Relaxed structures: PdCr2Te4

In PdCr2Te4, one Cr atom in 8 was replaced by Mn or Pb. All runs used one cell of 28 atoms, in which the atoms and the lattice relaxed.

PdCr2Te4 (I41/amd), spin-polarized, relaxed in PBEsol:
{"group": "I4_1/amd", "origin": 2, "cell": {"a": 7.852, "c": 11.05}, "sites": [["Cr", "8c", 0, 0, 0], ["Pd", "4b", 0, 0.25, 0.375], ["Te", "16h", 0, 0.0192, 0.7585]]}

Mn substituting for Cr in PdCr2Te4 (I41/amd), 1 in 8, spin-polarized, relaxed in PBEsol:
{"group": "P2/m", "cell": {"a": 7.849, "b": 7.828, "c": 11.063, "beta": 90.09}, "sites": [["Cr", "1a", 0, 0, 0], ["Cr", "1d", 0.5, 0, 0], ["Cr", "1h", 0.5, 0.5, 0.5], ["Cr", "4o", 0.2502, 0.2494, 0.2499], ["Mn", "1f", 0, 0.5, 0.5], ["Pd", "2m", 0.2481, 0, 0.6245], ["Pd", "2n", 0.2493, 0.5, 0.8736], ["Te", "2m", 0.019, 0, 0.2409], ["Te", "2m", 0.4818, 0, 0.2421], ["Te", "2n", 0.0188, 0.5, 0.2602], ["Te", "2n", 0.4811, 0.5, 0.259], ["Te", "4o", 0.2492, 0.2695, 0.4913], ["Te", "4o", 0.2497, 0.232, 0.0089]]}

Mn substituting for Cr in PdCr2Te4 (I41/amd), 1 in 8, spin-polarized, relaxed in r2SCAN:
{"group": "P2/m", "cell": {"a": 8.009, "b": 7.99, "c": 11.257, "beta": 90.25}, "sites": [["Cr", "1a", 0, 0, 0], ["Cr", "1d", 0.5, 0, 0], ["Cr", "1h", 0.5, 0.5, 0.5], ["Cr", "4o", 0.2507, 0.2498, 0.2497], ["Mn", "1f", 0, 0.5, 0.5], ["Pd", "2m", 0.2479, 0, 0.6249], ["Pd", "2n", 0.2498, 0.5, 0.8741], ["Te", "2m", 0.0196, 0, 0.2414], ["Te", "2m", 0.4818, 0, 0.2426], ["Te", "2n", 0.0194, 0.5, 0.2576], ["Te", "2n", 0.4815, 0.5, 0.258], ["Te", "4o", 0.2497, 0.2318, 0.008], ["Te", "4o", 0.2511, 0.2679, 0.4917]]}

Mn substituting for Cr in PdCr2Te4 (I41/amd), 1 in 8, spin-polarized, relaxed in HSE06:
{"group": "P2/m", "cell": {"a": 8.034, "b": 7.992, "c": 11.212, "beta": 90.51}, "sites": [["Cr", "1a", 0, 0, 0], ["Cr", "1d", 0.5, 0, 0], ["Cr", "1h", 0.5, 0.5, 0.5], ["Cr", "4o", 0.2524, 0.2494, 0.2485], ["Mn", "1f", 0, 0.5, 0.5], ["Pd", "2m", 0.2459, 0, 0.6252], ["Pd", "2n", 0.2493, 0.5, 0.8735], ["Te", "2m", 0.0216, 0, 0.2411], ["Te", "2m", 0.4824, 0, 0.2427], ["Te", "2n", 0.0237, 0.5, 0.254], ["Te", "2n", 0.4808, 0.5, 0.2566], ["Te", "4o", 0.2498, 0.2297, 0.0061], ["Te", "4o", 0.2543, 0.2665, 0.4904]]}

Pb substituting for Cr in PdCr2Te4 (I41/amd), 1 in 8, spin-polarized, relaxed in PBEsol:
{"group": "P2/m", "cell": {"a": 8.07, "b": 7.826, "c": 11.081, "beta": 91.94}, "sites": [["Cr", "1a", 0, 0, 0], ["Cr", "1d", 0.5, 0, 0], ["Cr", "1h", 0.5, 0.5, 0.5], ["Cr", "4o", 0.2627, 0.2446, 0.2413], ["Pb", "1f", 0, 0.5, 0.5], ["Pd", "2m", 0.234, 0, 0.6269], ["Pd", "2n", 0.2455, 0.5, 0.8678], ["Te", "2m", 0.0279, 0, 0.2401], ["Te", "2m", 0.4949, 0, 0.2381], ["Te", "2n", 0.0486, 0.5, 0.2256], ["Te", "2n", 0.4865, 0.5, 0.2545], ["Te", "4o", 0.2518, 0.2253, 0.9996], ["Te", "4o", 0.2815, 0.2489, 0.4793]]}

Pb substituting for Cr in PdCr2Te4 (I41/amd), 1 in 8, spin-polarized, relaxed in r2SCAN:
{"group": "P2/m", "cell": {"a": 8.184, "b": 8.057, "c": 11.254, "beta": 91.11}, "sites": [["Cr", "1a", 0, 0, 0], ["Cr", "1d", 0.5, 0, 0], ["Cr", "1h", 0.5, 0.5, 0.5], ["Cr", "4o", 0.2579, 0.2468, 0.2428], ["Pb", "1f", 0, 0.5, 0.5], ["Pd", "2m", 0.2412, 0, 0.6273], ["Pd", "2n", 0.2487, 0.5, 0.872], ["Te", "2m", 0.0259, 0, 0.2406], ["Te", "2m", 0.4876, 0, 0.2393], ["Te", "2n", 0.0381, 0.5, 0.2284], ["Te", "2n", 0.4823, 0.5, 0.2528], ["Te", "4o", 0.2517, 0.2251, 0.0003], ["Te", "4o", 0.2773, 0.2512, 0.4844]]}

Pb substituting for Cr in PdCr2Te4 (I41/amd), 1 in 8, spin-polarized, relaxed in HSE06:
{"group": "P2/m", "cell": {"a": 8.244, "b": 8.12, "c": 11.014, "beta": 91.01}, "sites": [["Cr", "1a", 0, 0, 0], ["Cr", "1d", 0.5, 0, 0], ["Cr", "1h", 0.5, 0.5, 0.5], ["Cr", "4o", 0.2579, 0.2471, 0.2398], ["Pb", "1f", 0, 0.5, 0.5], ["Pd", "2m", 0.2415, 0, 0.6262], ["Pd", "2n", 0.2474, 0.5, 0.8701], ["Te", "2m", 0.0309, 0, 0.2438], ["Te", "2m", 0.4825, 0, 0.2436], ["Te", "2n", 0.0414, 0.5, 0.2228], ["Te", "2n", 0.4773, 0.5, 0.2456], ["Te", "4o", 0.2508, 0.22, 0.9922], ["Te", "4o", 0.2764, 0.2557, 0.4862]]}
